Relaxed structures: Sr3SmRhO6

In Sr3SmRhO6, one Rh atom in 4 was replaced by Mn, Pd or Ir. All runs used one cell of 44 atoms, in which the atoms and the lattice relaxed.

Sr3SmRhO6 (R-3c), spin-polarized, relaxed in PBEsol:
{"group": "R-3c", "cell": {"a": 9.726, "c": 11.36}, "sites": [["O", "36f", 0.0249, 0.1825, 0.8919], ["Rh", "6b", 0, 0, 0], ["Sm", "6a", 0, 0, 0.25], ["Sr", "18e", 0, 0.3689, 0.75]]}
